Relaxed structures: RbNaLi2O2

A uniaxial stress strained RbNaLi2O2 along [001]. Positive strain is tensile. Indices refer to the conventional cell of the ordered crystal (Pmn21). The atoms and the rest of the lattice relaxed, so that the only stress is the imposed one.

RbNaLi2O2 (Pmn21), -1.2% uniaxial strain along [001], relaxed in PBEsol (VASP):
{"group": "Pmn2_1", "cell": {"a": 3.44, "b": 6.112, "c": 8.868}, "sites": [["Li", "2a", 0, 0.3383, 0.01], ["Li", "2a", 0, 0.8748, 0.4733], ["Na", "2a", 0, 0.7018, 0.8766], ["O", "2a", 0, 0.0254, 0.0008], ["O", "2a", 0, 0.5526, 0.4534], ["Rb", "2a", 0, 0.2303, 0.6858]]}

RbNaLi2O2 (Pmn21), +1.2% uniaxial strain along [001], relaxed in PBEsol (VASP):
{"group": "Pmn2_1", "cell": {"a": 3.437, "b": 6.096, "c": 9.083}, "sites": [["Li", "2a", 0, 0.3356, 0.0079], ["Li", "2a", 0, 0.8772, 0.4726], ["Na", "2a", 0, 0.6994, 0.8806], ["O", "2a", 0, 0.0226, 0.0007], ["O", "2a", 0, 0.5538, 0.4532], ["Rb", "2a", 0, 0.2305, 0.6851]]}

RbNaLi2O2 (Pmn21), +2.4% uniaxial strain along [001], relaxed in PBEsol (VASP):
{"group": "Pmn2_1", "cell": {"a": 3.435, "b": 6.091, "c": 9.191}, "sites": [["Li", "2a", 0, 0.3331, 0.0072], ["Li", "2a", 0, 0.8793, 0.4717], ["Na", "2a", 0, 0.697, 0.8828], ["O", "2a", 0, 0.0202, 0.0003], ["O", "2a", 0, 0.5555, 0.4534], ["Rb", "2a", 0, 0.2304, 0.6845]]}

RbNaLi2O2 (Pmn21), +2.4% uniaxial strain along [001], other dimensions held, relaxed in PBEsol (VASP):
{"group": "Pmn2_1", "cell": {"a": 3.438, "b": 6.105, "c": 9.191}, "sites": [["Li", "2a", 0, 0.3324, 0.0075], ["Li", "2a", 0, 0.8797, 0.4713], ["Na", "2a", 0, 0.6959, 0.8833], ["O", "2a", 0, 0.0198, 0.9994], ["O", "2a", 0, 0.5562, 0.4542], ["Rb", "2a", 0, 0.2297, 0.6844]]}
